Computed properties of NbTi3Al4 (P4/mmm)

This crystal was modelled from NbTi3Si4 (Pmm2; itself made from TiSi by substitution) by replacing Si by Al.

How was it computed?
VASP relaxed the cell in PBEsol, with PBE PAW potentials (Al, Ti_sv, Nb_sv), a 500 eV cutoff, Gaussian smearing of 0.1 eV. That geometry also served for SCAN (VASP). A copy was also relaxed with the machine-learned potential PET-OMAD-S.

Computing times, on virtual CPUs of a shared server
Method | k-points | One run
PBEsol (VASP) | 11×5×9 | 1.9 min on 6 CPUs
SCAN (VASP) | 11×5×9 | 7 min on 4 CPUs
PET-OMAD-S | n/a | under 1 s on 1 CPU
One run is the wall time to compute the 8-atom cell from scratch, at fixed geometry with those k-points, plus any analysis of its bands, orbitals and charges, which differs between methods.

The density of states is a broadened average over interpolated bands, and can be 20% or more from the value at the Fermi level itself.

Where are the atoms?
The crystal is tetragonal (P4/mmm). Its primitive cell in JSON:
{"lattice_angstrom": [[3.9497, 0.0, 0.0], [0.0, 8.1469, 0.0], [0.0, 0.0, 3.9497]], "species": ["Al", "Al", "Al", "Al", "Ti", "Ti", "Ti", "Nb"], "fractional": [[0.0, 0.7482, 0.5508], [0.0, 0.2518, 0.5508], [0.5, 0.2518, 0.0508], [0.5, 0.7482, 0.0508], [0.0, 0.5, 0.0508], [0.5, 0.5, 0.5508], [0.0, 0.0, 0.0508], [0.5, 0.0, 0.5508]]}

What is known of its stability?
At 0 K, PET-OMAD-S finds no imaginary vibration in a supercell of 32 atoms.

What does the calculation predict?
Property | PBEsol | PET-OMAD-S | SCAN
Formation energy (eV/atom) | −0.399 | −0.386 | n/a
Volume per atom (Å³) | 15.89 | 15.91 | n/a
Bulk modulus (GPa) | n/a | 113 | n/a
Density of states at E_F (states/eV per atom) | 0.71 | n/a | 0.61

It has no band gap in PBEsol, and the states at the Fermi level are mainly Ti d.